Relaxed structures: InGaPAs

Biaxial strain was applied to InGaPAs in the (001) plane. Positive strain is tensile. Indices refer to the conventional cell of the ordered crystal (Pmm2). On the tetragonal axes of the simpler crystal in which P and As aren't told apart, (001) is of the type {001}. The atoms and the rest of the lattice relaxed, so that the only stress is the imposed one.

InGaPAs (Pmm2), relaxed in HSE06 (VASP):
{"group": "Pmm2", "cell": {"a": 4.074, "b": 4.082, "c": 17.454}, "sites": [["As", "1b", 0, 0.5, 0.0768], ["As", "1c", 0.5, 0, 0.2624], ["As", "1c", 0.5, 0, 0.9176], ["Ga", "1d", 0.5, 0.5, 0.3418], ["Ga", "1d", 0.5, 0.5, 0.6637], ["Ga", "1d", 0.5, 0.5, 0.997], ["In", "1a", 0, 0, 0.1695], ["In", "1a", 0, 0, 0.5029], ["In", "1a", 0, 0, 0.8246], ["P", "1b", 0, 0.5, 0.4159], ["P", "1b", 0, 0.5, 0.7378], ["P", "1c", 0.5, 0, 0.5899]]}

InGaPAs (Pmm2), relaxed in PBEsol (VASP):
{"group": "Pmm2", "cell": {"a": 4.062, "b": 4.071, "c": 17.382}, "sites": [["As", "1b", 0, 0.5, 0.0766], ["As", "1c", 0.5, 0, 0.263], ["As", "1c", 0.5, 0, 0.9174], ["Ga", "1d", 0.5, 0.5, 0.3423], ["Ga", "1d", 0.5, 0.5, 0.6635], ["Ga", "1d", 0.5, 0.5, 0.9968], ["In", "1a", 0, 0, 0.1697], ["In", "1a", 0, 0, 0.5031], ["In", "1a", 0, 0, 0.824], ["P", "1b", 0, 0.5, 0.4161], ["P", "1b", 0, 0.5, 0.7371], ["P", "1c", 0.5, 0, 0.5902]]}

InGaPAs (Pmm2), -1.6% biaxial strain in the (001) plane, relaxed in HSE06 (VASP):
{"group": "Pmm2", "cell": {"a": 4.009, "b": 4.017, "c": 17.722}, "sites": [["As", "1b", 0, 0.5, 0.0767], ["As", "1c", 0.5, 0, 0.2623], ["As", "1c", 0.5, 0, 0.9178], ["Ga", "1d", 0.5, 0.5, 0.3416], ["Ga", "1d", 0.5, 0.5, 0.6638], ["Ga", "1d", 0.5, 0.5, 0.9971], ["In", "1a", 0, 0, 0.1695], ["In", "1a", 0, 0, 0.5028], ["In", "1a", 0, 0, 0.8248], ["P", "1b", 0, 0.5, 0.4157], ["P", "1b", 0, 0.5, 0.7379], ["P", "1c", 0.5, 0, 0.59]]}

InGaPAs (Pmm2), -1.6% biaxial strain in the (001) plane, relaxed in PBEsol (VASP):
{"group": "Pmm2", "cell": {"a": 3.997, "b": 4.006, "c": 17.657}, "sites": [["As", "1b", 0, 0.5, 0.0765], ["As", "1c", 0.5, 0, 0.2628], ["As", "1c", 0.5, 0, 0.9176], ["Ga", "1d", 0.5, 0.5, 0.3422], ["Ga", "1d", 0.5, 0.5, 0.6636], ["Ga", "1d", 0.5, 0.5, 0.9969], ["In", "1a", 0, 0, 0.1696], ["In", "1a", 0, 0, 0.503], ["In", "1a", 0, 0, 0.8243], ["P", "1b", 0, 0.5, 0.4159], ["P", "1b", 0, 0.5, 0.7373], ["P", "1c", 0.5, 0, 0.5902]]}

InGaPAs (Pmm2), -1.6% biaxial strain in the (001) plane, relaxed in r2SCAN (VASP):
{"group": "Pmm2", "cell": {"a": 4.007, "b": 4.016, "c": 17.712}, "sites": [["As", "1b", 0, 0.5, 0.0765], ["As", "1c", 0.5, 0, 0.2626], ["As", "1c", 0.5, 0, 0.918], ["Ga", "1d", 0.5, 0.5, 0.3417], ["Ga", "1d", 0.5, 0.5, 0.6637], ["Ga", "1d", 0.5, 0.5, 0.9972], ["In", "1a", 0, 0, 0.1695], ["In", "1a", 0, 0, 0.5028], ["In", "1a", 0, 0, 0.8248], ["P", "1b", 0, 0.5, 0.4155], ["P", "1b", 0, 0.5, 0.7375], ["P", "1c", 0.5, 0, 0.5902]]}

InGaPAs (Pmm2), -0.8% biaxial strain in the (001) plane, relaxed in HSE06 (VASP):
{"group": "Pmm2", "cell": {"a": 4.042, "b": 4.05, "c": 17.58}, "sites": [["As", "1b", 0, 0.5, 0.0768], ["As", "1c", 0.5, 0, 0.2623], ["As", "1c", 0.5, 0, 0.9177], ["Ga", "1d", 0.5, 0.5, 0.3417], ["Ga", "1d", 0.5, 0.5, 0.6638], ["Ga", "1d", 0.5, 0.5, 0.9971], ["In", "1a", 0, 0, 0.1695], ["In", "1a", 0, 0, 0.5029], ["In", "1a", 0, 0, 0.8248], ["P", "1b", 0, 0.5, 0.4158], ["P", "1b", 0, 0.5, 0.7378], ["P", "1c", 0.5, 0, 0.5899]]}

InGaPAs (Pmm2), -0.8% biaxial strain in the (001) plane, relaxed in PBEsol (VASP):
{"group": "Pmm2", "cell": {"a": 4.03, "b": 4.039, "c": 17.52}, "sites": [["As", "1b", 0, 0.5, 0.0766], ["As", "1c", 0.5, 0, 0.2629], ["As", "1c", 0.5, 0, 0.9175], ["Ga", "1d", 0.5, 0.5, 0.3422], ["Ga", "1d", 0.5, 0.5, 0.6636], ["Ga", "1d", 0.5, 0.5, 0.9969], ["In", "1a", 0, 0, 0.1697], ["In", "1a", 0, 0, 0.5031], ["In", "1a", 0, 0, 0.8242], ["P", "1b", 0, 0.5, 0.416], ["P", "1b", 0, 0.5, 0.7372], ["P", "1c", 0.5, 0, 0.5902]]}

InGaPAs (Pmm2), -0.8% biaxial strain in the (001) plane, relaxed in r2SCAN (VASP):
{"group": "Pmm2", "cell": {"a": 4.04, "b": 4.049, "c": 17.58}, "sites": [["As", "1b", 0, 0.5, 0.0765], ["As", "1c", 0.5, 0, 0.2626], ["As", "1c", 0.5, 0, 0.9179], ["Ga", "1d", 0.5, 0.5, 0.3418], ["Ga", "1d", 0.5, 0.5, 0.6637], ["Ga", "1d", 0.5, 0.5, 0.9971], ["In", "1a", 0, 0, 0.1695], ["In", "1a", 0, 0, 0.5029], ["In", "1a", 0, 0, 0.8247], ["P", "1b", 0, 0.5, 0.4156], ["P", "1b", 0, 0.5, 0.7375], ["P", "1c", 0.5, 0, 0.5902]]}

InGaPAs (Pmm2), +0.8% biaxial strain in the (001) plane, relaxed in HSE06 (VASP):
{"group": "Pmm2", "cell": {"a": 4.107, "b": 4.115, "c": 17.326}, "sites": [["As", "1b", 0, 0.5, 0.0768], ["As", "1c", 0.5, 0, 0.2624], ["As", "1c", 0.5, 0, 0.9175], ["Ga", "1d", 0.5, 0.5, 0.3418], ["Ga", "1d", 0.5, 0.5, 0.6637], ["Ga", "1d", 0.5, 0.5, 0.997], ["In", "1a", 0, 0, 0.1696], ["In", "1a", 0, 0, 0.5029], ["In", "1a", 0, 0, 0.8246], ["P", "1b", 0, 0.5, 0.416], ["P", "1b", 0, 0.5, 0.7377], ["P", "1c", 0.5, 0, 0.5899]]}

InGaPAs (Pmm2), +0.8% biaxial strain in the (001) plane, relaxed in PBEsol (VASP):
{"group": "Pmm2", "cell": {"a": 4.095, "b": 4.104, "c": 17.241}, "sites": [["As", "1b", 0, 0.5, 0.0766], ["As", "1c", 0.5, 0, 0.2631], ["As", "1c", 0.5, 0, 0.9173], ["Ga", "1d", 0.5, 0.5, 0.3424], ["Ga", "1d", 0.5, 0.5, 0.6635], ["Ga", "1d", 0.5, 0.5, 0.9968], ["In", "1a", 0, 0, 0.1698], ["In", "1a", 0, 0, 0.5032], ["In", "1a", 0, 0, 0.8239], ["P", "1b", 0, 0.5, 0.4162], ["P", "1b", 0, 0.5, 0.737], ["P", "1c", 0.5, 0, 0.5903]]}

InGaPAs (Pmm2), +0.8% biaxial strain in the (001) plane, relaxed in r2SCAN (VASP):
{"group": "Pmm2", "cell": {"a": 4.105, "b": 4.114, "c": 17.311}, "sites": [["As", "1b", 0, 0.5, 0.0765], ["As", "1c", 0.5, 0, 0.2628], ["As", "1c", 0.5, 0, 0.9177], ["Ga", "1d", 0.5, 0.5, 0.342], ["Ga", "1d", 0.5, 0.5, 0.6637], ["Ga", "1d", 0.5, 0.5, 0.997], ["In", "1a", 0, 0, 0.1696], ["In", "1a", 0, 0, 0.503], ["In", "1a", 0, 0, 0.8244], ["P", "1b", 0, 0.5, 0.4158], ["P", "1b", 0, 0.5, 0.7374], ["P", "1c", 0.5, 0, 0.5902]]}

InGaPAs (Pmm2), +1.6% biaxial strain in the (001) plane, relaxed in HSE06 (VASP):
{"group": "Pmm2", "cell": {"a": 4.14, "b": 4.148, "c": 17.191}, "sites": [["As", "1b", 0, 0.5, 0.0768], ["As", "1c", 0.5, 0, 0.2625], ["As", "1c", 0.5, 0, 0.9174], ["Ga", "1d", 0.5, 0.5, 0.3419], ["Ga", "1d", 0.5, 0.5, 0.6637], ["Ga", "1d", 0.5, 0.5, 0.997], ["In", "1a", 0, 0, 0.1696], ["In", "1a", 0, 0, 0.503], ["In", "1a", 0, 0, 0.8244], ["P", "1b", 0, 0.5, 0.4161], ["P", "1b", 0, 0.5, 0.7377], ["P", "1c", 0.5, 0, 0.5899]]}

InGaPAs (Pmm2), +1.6% biaxial strain in the (001) plane, relaxed in PBEsol (VASP):
{"group": "Pmm2", "cell": {"a": 4.127, "b": 4.137, "c": 17.097}, "sites": [["As", "1b", 0, 0.5, 0.0766], ["As", "1c", 0.5, 0, 0.2631], ["As", "1c", 0.5, 0, 0.9172], ["Ga", "1d", 0.5, 0.5, 0.3425], ["Ga", "1d", 0.5, 0.5, 0.6634], ["Ga", "1d", 0.5, 0.5, 0.9967], ["In", "1a", 0, 0, 0.1698], ["In", "1a", 0, 0, 0.5032], ["In", "1a", 0, 0, 0.8238], ["P", "1b", 0, 0.5, 0.4163], ["P", "1b", 0, 0.5, 0.7369], ["P", "1c", 0.5, 0, 0.5903]]}

InGaPAs (Pmm2), +1.6% biaxial strain in the (001) plane, relaxed in r2SCAN (VASP):
{"group": "Pmm2", "cell": {"a": 4.138, "b": 4.147, "c": 17.174}, "sites": [["As", "1b", 0, 0.5, 0.0765], ["As", "1c", 0.5, 0, 0.2628], ["As", "1c", 0.5, 0, 0.9176], ["Ga", "1d", 0.5, 0.5, 0.3421], ["Ga", "1d", 0.5, 0.5, 0.6636], ["Ga", "1d", 0.5, 0.5, 0.9969], ["In", "1a", 0, 0, 0.1696], ["In", "1a", 0, 0, 0.503], ["In", "1a", 0, 0, 0.8243], ["P", "1b", 0, 0.5, 0.4159], ["P", "1b", 0, 0.5, 0.7373], ["P", "1c", 0.5, 0, 0.5902]]}

InGaPAs (Pmm2), +1.6% biaxial strain in the (001) plane, other dimensions held, relaxed in HSE06 (VASP):
{"group": "Pmm2", "cell": {"a": 4.14, "b": 4.148, "c": 17.458}, "sites": [["As", "1b", 0, 0.5, 0.0769], ["As", "1c", 0.5, 0, 0.2623], ["As", "1c", 0.5, 0, 0.9174], ["Ga", "1d", 0.5, 0.5, 0.3418], ["Ga", "1d", 0.5, 0.5, 0.6637], ["Ga", "1d", 0.5, 0.5, 0.997], ["In", "1a", 0, 0, 0.1696], ["In", "1a", 0, 0, 0.503], ["In", "1a", 0, 0, 0.8246], ["P", "1b", 0, 0.5, 0.4162], ["P", "1b", 0, 0.5, 0.7379], ["P", "1c", 0.5, 0, 0.5898]]}

InGaPAs (Pmm2), +1.6% biaxial strain in the (001) plane, other dimensions held, relaxed in PBEsol (VASP):
{"group": "Pmm2", "cell": {"a": 4.127, "b": 4.137, "c": 17.382}, "sites": [["As", "1b", 0, 0.5, 0.0767], ["As", "1c", 0.5, 0, 0.2629], ["As", "1c", 0.5, 0, 0.9173], ["Ga", "1d", 0.5, 0.5, 0.3423], ["Ga", "1d", 0.5, 0.5, 0.6635], ["Ga", "1d", 0.5, 0.5, 0.9968], ["In", "1a", 0, 0, 0.1698], ["In", "1a", 0, 0, 0.5032], ["In", "1a", 0, 0, 0.824], ["P", "1b", 0, 0.5, 0.4163], ["P", "1b", 0, 0.5, 0.7372], ["P", "1c", 0.5, 0, 0.5901]]}

InGaPAs (Pmm2), +1.6% biaxial strain in the (001) plane, other dimensions held, relaxed in r2SCAN (VASP):
{"group": "Pmm2", "cell": {"a": 4.138, "b": 4.147, "c": 17.447}, "sites": [["As", "1b", 0, 0.5, 0.0766], ["As", "1c", 0.5, 0, 0.2626], ["As", "1c", 0.5, 0, 0.9176], ["Ga", "1d", 0.5, 0.5, 0.3419], ["Ga", "1d", 0.5, 0.5, 0.6637], ["Ga", "1d", 0.5, 0.5, 0.997], ["In", "1a", 0, 0, 0.1696], ["In", "1a", 0, 0, 0.503], ["In", "1a", 0, 0, 0.8245], ["P", "1b", 0, 0.5, 0.4159], ["P", "1b", 0, 0.5, 0.7375], ["P", "1c", 0.5, 0, 0.5901]]}
